Relaxed structures: SnGe2O6

Hydrostatic pressure was applied to SnGe2O6. The atoms and the lattice relaxed at each pressure.

SnGe2O6 (C222), at 5 GPa, relaxed in PBE (VASP):
{"group": "C222", "cell": {"a": 5.44, "b": 9.223, "c": 6.249}, "sites": [["Ge", "4k", 0.25, 0.25, 0.3403], ["O", "4h", 0, 0.2094, 0.5], ["O", "8l", 0.2384, 0.405, 0.1819], ["Sn", "2b", 0, 0.5, 0]]}
